Relaxed structures: V5Ru3

Biaxial strain was applied to V5Ru3 in the (001) plane. Positive strain is tensile. The atoms and the rest of the lattice relaxed, so that the only stress is the imposed one.

V5Ru3 (P4/mmm), relaxed in rVV10 (our DFT code):
{"group": "P4/mmm", "cell": {"a": 2.996, "c": 12.195}, "sites": [["Ru", "1b", 0, 0, 0.5], ["Ru", "2h", 0.5, 0.5, 0.1276], ["V", "1a", 0, 0, 0], ["V", "2g", 0, 0, 0.2537], ["V", "2h", 0.5, 0.5, 0.3733]]}

V5Ru3 (P4/mmm), relaxed in r2SCAN+SOC (our DFT code):
{"group": "P4/mmm", "cell": {"a": 2.964, "c": 12.049}, "sites": [["Ru", "1b", 0, 0, 0.5], ["Ru", "2h", 0.5, 0.5, 0.1268], ["V", "1a", 0, 0, 0], ["V", "2g", 0, 0, 0.2529], ["V", "2h", 0.5, 0.5, 0.3738]]}

V5Ru3 (P4/mmm), +0.75% biaxial strain in the (001) plane, relaxed in r2SCAN (our DFT code):
{"group": "P4/mmm", "cell": {"a": 2.986, "c": 11.976}, "sites": [["Ru", "1b", 0, 0, 0.5], ["Ru", "2h", 0.5, 0.5, 0.1262], ["V", "1a", 0, 0, 0], ["V", "2g", 0, 0, 0.2528], ["V", "2h", 0.5, 0.5, 0.3737]]}

V5Ru3 (P4/mmm), +0.75% biaxial strain in the (001) plane, relaxed in PBEsol (VASP):
{"group": "P4/mmm", "cell": {"a": 2.968, "c": 11.907}, "sites": [["Ru", "1b", 0, 0, 0.5], ["Ru", "2h", 0.5, 0.5, 0.1273], ["V", "1a", 0, 0, 0], ["V", "2g", 0, 0, 0.2532], ["V", "2h", 0.5, 0.5, 0.3734]]}

V5Ru3 (P4/mmm), +0.75% biaxial strain in the (001) plane, relaxed in rVV10 (our DFT code):
{"group": "P4/mmm", "cell": {"a": 3.019, "c": 12.116}, "sites": [["Ru", "1b", 0, 0, 0.5], ["Ru", "2h", 0.5, 0.5, 0.127], ["V", "1a", 0, 0, 0], ["V", "2g", 0, 0, 0.2534], ["V", "2h", 0.5, 0.5, 0.3732]]}

V5Ru3 (P4/mmm), +0.75% biaxial strain in the (001) plane, relaxed in r2SCAN+SOC (our DFT code):
{"group": "P4/mmm", "cell": {"a": 2.986, "c": 11.976}, "sites": [["Ru", "1b", 0, 0, 0.5], ["Ru", "2h", 0.5, 0.5, 0.1262], ["V", "1a", 0, 0, 0], ["V", "2g", 0, 0, 0.2528], ["V", "2h", 0.5, 0.5, 0.3737]]}

V5Ru3 (P4/mmm), +0.75% biaxial strain in the (001) plane, relaxed in HSE06 (our DFT code):
{"group": "P4/mmm", "cell": {"a": 2.972, "c": 11.919}, "sites": [["Ru", "1b", 0, 0, 0.5], ["Ru", "2h", 0.5, 0.5, 0.1241], ["V", "1a", 0, 0, 0], ["V", "2g", 0, 0, 0.2535], ["V", "2h", 0.5, 0.5, 0.3735]]}

V5Ru3 (P4/mmm), +1.5% biaxial strain in the (001) plane, relaxed in r2SCAN (our DFT code):
{"group": "P4/mmm", "cell": {"a": 3.009, "c": 11.911}, "sites": [["Ru", "1b", 0, 0, 0.5], ["Ru", "2h", 0.5, 0.5, 0.1258], ["V", "1a", 0, 0, 0], ["V", "2g", 0, 0, 0.2526], ["V", "2h", 0.5, 0.5, 0.3737]]}

V5Ru3 (P4/mmm), +1.5% biaxial strain in the (001) plane, relaxed in PBEsol (VASP):
{"group": "P4/mmm", "cell": {"a": 2.99, "c": 11.836}, "sites": [["Ru", "1b", 0, 0, 0.5], ["Ru", "2h", 0.5, 0.5, 0.1268], ["V", "1a", 0, 0, 0], ["V", "2g", 0, 0, 0.2529], ["V", "2h", 0.5, 0.5, 0.3734]]}

V5Ru3 (P4/mmm), +1.5% biaxial strain in the (001) plane, relaxed in rVV10 (our DFT code):
{"group": "P4/mmm", "cell": {"a": 3.041, "c": 12.043}, "sites": [["Ru", "1b", 0, 0, 0.5], ["Ru", "2h", 0.5, 0.5, 0.1266], ["V", "1a", 0, 0, 0], ["V", "2g", 0, 0, 0.2532], ["V", "2h", 0.5, 0.5, 0.3732]]}

V5Ru3 (P4/mmm), +1.5% biaxial strain in the (001) plane, relaxed in r2SCAN+SOC (our DFT code):
{"group": "P4/mmm", "cell": {"a": 3.009, "c": 11.911}, "sites": [["Ru", "1b", 0, 0, 0.5], ["Ru", "2h", 0.5, 0.5, 0.1258], ["V", "1a", 0, 0, 0], ["V", "2g", 0, 0, 0.2526], ["V", "2h", 0.5, 0.5, 0.3737]]}

V5Ru3 (P4/mmm), +1.5% biaxial strain in the (001) plane, relaxed in HSE06 (our DFT code):
{"group": "P4/mmm", "cell": {"a": 2.994, "c": 11.861}, "sites": [["Ru", "1b", 0, 0, 0.5], ["Ru", "2h", 0.5, 0.5, 0.1238], ["V", "1a", 0, 0, 0], ["V", "2g", 0, 0, 0.2533], ["V", "2h", 0.5, 0.5, 0.3735]]}

V5Ru3 (P4/mmm), +2.25% biaxial strain in the (001) plane, relaxed in r2SCAN (our DFT code):
{"group": "P4/mmm", "cell": {"a": 3.031, "c": 11.849}, "sites": [["Ru", "1b", 0, 0, 0.5], ["Ru", "2h", 0.5, 0.5, 0.1255], ["V", "1a", 0, 0, 0], ["V", "2g", 0, 0, 0.2524], ["V", "2h", 0.5, 0.5, 0.3738]]}

V5Ru3 (P4/mmm), +2.25% biaxial strain in the (001) plane, relaxed in PBEsol (VASP):
{"group": "P4/mmm", "cell": {"a": 3.012, "c": 11.768}, "sites": [["Ru", "1b", 0, 0, 0.5], ["Ru", "2h", 0.5, 0.5, 0.1264], ["V", "1a", 0, 0, 0], ["V", "2g", 0, 0, 0.2527], ["V", "2h", 0.5, 0.5, 0.3734]]}

V5Ru3 (P4/mmm), +2.25% biaxial strain in the (001) plane, relaxed in rVV10 (our DFT code):
{"group": "P4/mmm", "cell": {"a": 3.064, "c": 11.975}, "sites": [["Ru", "1b", 0, 0, 0.5], ["Ru", "2h", 0.5, 0.5, 0.1262], ["V", "1a", 0, 0, 0], ["V", "2g", 0, 0, 0.253], ["V", "2h", 0.5, 0.5, 0.3732]]}

V5Ru3 (P4/mmm), +2.25% biaxial strain in the (001) plane, relaxed in r2SCAN+SOC (our DFT code):
{"group": "P4/mmm", "cell": {"a": 3.031, "c": 11.849}, "sites": [["Ru", "1b", 0, 0, 0.5], ["Ru", "2h", 0.5, 0.5, 0.1255], ["V", "1a", 0, 0, 0], ["V", "2g", 0, 0, 0.2524], ["V", "2h", 0.5, 0.5, 0.3737]]}

V5Ru3 (P4/mmm), +2.25% biaxial strain in the (001) plane, relaxed in HSE06 (our DFT code):
{"group": "P4/mmm", "cell": {"a": 3.016, "c": 11.81}, "sites": [["Ru", "1b", 0, 0, 0.5], ["Ru", "2h", 0.5, 0.5, 0.1237], ["V", "1a", 0, 0, 0], ["V", "2g", 0, 0, 0.2532], ["V", "2h", 0.5, 0.5, 0.3735]]}

V5Ru3 (P4/mmm), +2.25% biaxial strain in the (001) plane, other dimensions held, relaxed in r2SCAN (our DFT code):
{"group": "P4/mmm", "cell": {"a": 3.031, "c": 12.048}, "sites": [["Ru", "1b", 0, 0, 0.5], ["Ru", "2h", 0.5, 0.5, 0.1256], ["V", "1a", 0, 0, 0], ["V", "2g", 0, 0, 0.2524], ["V", "2h", 0.5, 0.5, 0.3739]]}

V5Ru3 (P4/mmm), +2.25% biaxial strain in the (001) plane, other dimensions held, relaxed in PBEsol (VASP):
{"group": "P4/mmm", "cell": {"a": 3.012, "c": 11.985}, "sites": [["Ru", "1b", 0, 0, 0.5], ["Ru", "2h", 0.5, 0.5, 0.1268], ["V", "1a", 0, 0, 0], ["V", "2g", 0, 0, 0.2527], ["V", "2h", 0.5, 0.5, 0.3736]]}

V5Ru3 (P4/mmm), +2.25% biaxial strain in the (001) plane, other dimensions held, relaxed in rVV10 (our DFT code):
{"group": "P4/mmm", "cell": {"a": 3.064, "c": 12.195}, "sites": [["Ru", "1b", 0, 0, 0.5], ["Ru", "2h", 0.5, 0.5, 0.1266], ["V", "1a", 0, 0, 0], ["V", "2g", 0, 0, 0.253], ["V", "2h", 0.5, 0.5, 0.3734]]}

V5Ru3 (P4/mmm), +2.25% biaxial strain in the (001) plane, other dimensions held, relaxed in r2SCAN+SOC (our DFT code):
{"group": "P4/mmm", "cell": {"a": 3.031, "c": 12.049}, "sites": [["Ru", "1b", 0, 0, 0.5], ["Ru", "2h", 0.5, 0.5, 0.1256], ["V", "1a", 0, 0, 0], ["V", "2g", 0, 0, 0.2524], ["V", "2h", 0.5, 0.5, 0.3739]]}

V5Ru3 (P4/mmm), +2.25% biaxial strain in the (001) plane, other dimensions held, relaxed in HSE06 (our DFT code):
{"group": "P4/mmm", "cell": {"a": 3.016, "c": 11.975}, "sites": [["Ru", "1b", 0, 0, 0.5], ["Ru", "2h", 0.5, 0.5, 0.1235], ["V", "1a", 0, 0, 0], ["V", "2g", 0, 0, 0.2532], ["V", "2h", 0.5, 0.5, 0.3736]]}
